Relaxed structures: In3Al2P5

Films of In3Al2P5 with (010) faces were cut to different thicknesses. Each has the bulk's composition, and bare surfaces. Indices refer to the conventional cell of the ordered crystal (C2/m). On the cubic axes of the simpler crystal in which Al and In aren't told apart, (010) is of the type {110}. The in-plane lattice was held at the bulk's, and all atoms relaxed.

The (010) surface of In3Al2P5 (C2/m), 3.7 Å film, relaxed in r2SCAN:
20
Lattice="11.2836 0.0206 0 -2.5205 8.9137 0 0 0 14.8687" pbc="T T F"
P 6.921 3.58 6.221
P 1.842 5.355 6.221
P 0.805 1.671 6.412
P 7.958 7.263 6.412
P 5.642 0.01 6.596
In 4.382 4.467 6.704
In 9.455 2.521 6.806
In -0.691 6.413 6.806
Al 3.181 0.859 7.284
Al 5.582 8.075 7.284
Al 1.201 3.608 7.585
Al 7.562 5.326 7.585
In 6.211 1.967 8.063
In 2.552 6.968 8.063
In 0 0 8.165
P -1.26 4.457 8.272
P 3.576 2.796 8.457
P 5.187 6.138 8.457
P 8.744 0.908 8.648
P 0.019 8.026 8.648

The (010) surface of In3Al2P5 (C2/m), 3.7 Å film, relaxed in PBEsol:
20
Lattice="11.1954 0.0101 0 -2.5091 8.8746 0 0 0 14.8687" pbc="T T F"
P 6.872 3.541 6.189
P 1.815 5.344 6.189
P 0.803 1.642 6.427
P 7.883 7.242 6.427
P 5.598 0.005 6.62
In 4.343 4.442 6.657
In 9.385 2.47 6.787
In -0.699 6.415 6.787
Al 3.18 0.831 7.289
Al 5.506 8.053 7.289
Al 1.163 3.611 7.579
Al 7.523 5.274 7.579
In 6.153 1.982 8.081
In 2.533 6.902 8.081
In 0 0 8.211
P -1.255 4.437 8.249
P 3.54 2.8 8.442
P 5.146 6.085 8.442
P 8.667 0.912 8.679
P 0.019 7.973 8.679

The (010) surface of In3Al2P5 (C2/m), 5.6 Å film, relaxed in r2SCAN:
30
Lattice="11.2836 0.0206 0 -2.5205 8.9137 0 0 0 16.7374" pbc="T T F"
In 9.352 2.787 6.132
In -0.589 6.148 6.132
P 5.642 0.01 6.24
P 1.835 4.271 6.182
P 6.928 4.663 6.182
P 1.372 2.105 6.343
P 7.391 6.829 6.343
In 4.382 4.467 6.501
Al 3.41 0.923 6.899
Al 5.353 8.012 6.899
In 0 0 8.369
P 8.749 0.825 8.369
In 6.357 1.471 8.369
P 4.254 2.645 8.369
Al 1.036 3.539 8.369
P -1.26 4.457 8.369
Al 7.727 5.395 8.369
P 4.509 6.289 8.369
In 2.407 7.463 8.369
P 0.014 8.109 8.369
Al 3.41 0.923 9.839
Al 5.353 8.012 9.839
In 4.382 4.467 10.236
P 1.372 2.105 10.395
P 7.391 6.829 10.395
P 5.642 0.01 10.498
In 9.352 2.787 10.605
P 1.835 4.271 10.555
P 6.928 4.663 10.555
In -0.589 6.148 10.605

The (010) surface of In3Al2P5 (C2/m), 5.6 Å film, relaxed in PBEsol:
30
Lattice="11.1954 0.0101 0 -2.5091 8.8746 0 0 0 16.7374" pbc="T T F"
In 9.313 2.762 6.19
P 1.783 4.263 6.167
P 6.903 4.622 6.167
In -0.627 6.123 6.19
P 5.598 0.005 6.251
P 1.3 2.09 6.33
P 7.387 6.795 6.33
In 4.343 4.442 6.475
Al 3.351 0.905 6.888
Al 5.335 7.98 6.888
In 0 0 8.369
P 8.695 0.849 8.369
In 6.273 1.475 8.369
P 4.145 2.653 8.369
Al 1.057 3.517 8.369
P -1.255 4.437 8.369
Al 7.63 5.368 8.369
P 4.542 6.232 8.369
In 2.413 7.41 8.369
P -0.009 8.035 8.369
Al 3.351 0.905 9.849
Al 5.335 7.98 9.849
In 4.343 4.442 10.262
P 1.3 2.09 10.407
P 7.387 6.795 10.407
P 5.598 0.005 10.486
In 9.313 2.762 10.548
In -0.627 6.123 10.548
P 1.783 4.263 10.57
P 6.903 4.622 10.57

The (010) surface of In3Al2P5 (C2/m), 7.5 Å film, relaxed in r2SCAN:
40
Lattice="11.2836 0.0206 0 -2.5205 8.9137 0 0 0 18.6061" pbc="T T F"
P 0.868 1.867 6.341
P 7.895 7.068 6.341
P 5.642 0.01 6.367
In 9.517 2.688 6.544
P 6.946 3.747 6.531
P 1.817 5.187 6.531
In -0.754 6.246 6.544
In 4.382 4.467 6.705
Al 3.246 0.885 6.897
Al 5.517 8.05 6.897
In 0 0 7.907
In 6.288 1.812 8.136
Al 1.234 3.455 8.131
Al 7.529 5.479 8.131
In 2.476 7.122 8.136
P 8.817 0.863 8.292
P -0.054 8.071 8.292
P 3.638 2.605 8.446
P -1.26 4.457 8.389
P 5.125 6.33 8.446
P 5.642 0.01 10.217
P 0.744 1.862 10.16
P 8.019 7.072 10.16
P 6.848 3.625 10.314
P 1.915 5.31 10.314
Al 3.147 1.012 10.475
In 9.378 2.676 10.47
In -0.615 6.259 10.47
Al 5.616 7.922 10.475
In 4.382 4.467 10.699
Al 1.135 3.583 11.709
Al 7.628 5.352 11.709
In 0 0 11.901
P 8.719 0.741 12.075
In 6.148 1.8 12.062
In 2.615 7.135 12.062
P 0.044 8.194 12.075
P -1.26 4.457 12.239
P 3.514 2.601 12.265
P 5.249 6.334 12.265

The (010) surface of In3Al2P5 (C2/m), 7.5 Å film, relaxed in PBEsol:
40
Lattice="11.1954 0.0101 0 -2.5091 8.8746 0 0 0 18.6061" pbc="T T F"
P 5.598 0.005 6.338
P 0.872 1.894 6.448
P 7.814 6.991 6.448
P 6.923 3.738 6.511
P 1.763 5.146 6.511
In 9.45 2.655 6.59
In -0.764 6.23 6.59
In 4.343 4.442 6.653
Al 3.226 0.883 6.887
Al 5.46 8.001 6.887
In 0 0 7.997
In 6.224 1.807 8.107
In 2.462 7.078 8.107
Al 1.22 3.523 8.246
Al 7.466 5.362 8.246
P 8.712 0.814 8.376
P 3.626 2.623 8.439
P -1.255 4.437 8.444
P 5.061 6.262 8.439
P -0.025 8.071 8.376
P 5.598 0.005 10.162
P 0.718 1.819 10.168
P 6.827 3.638 10.23
P 1.86 5.246 10.23
P 7.969 7.065 10.168
Al 3.123 0.919 10.36
Al 5.563 7.965 10.36
In 9.314 2.645 10.5
In -0.628 6.239 10.5
In 4.343 4.442 10.609
Al 1.117 3.559 11.719
Al 7.569 5.326 11.719
In 0 0 11.953
In 6.088 1.797 12.016
In 2.598 7.087 12.016
P 8.615 0.714 12.095
P 0.071 8.171 12.095
P 3.471 2.548 12.158
P 5.216 6.336 12.158
P -1.255 4.437 12.269
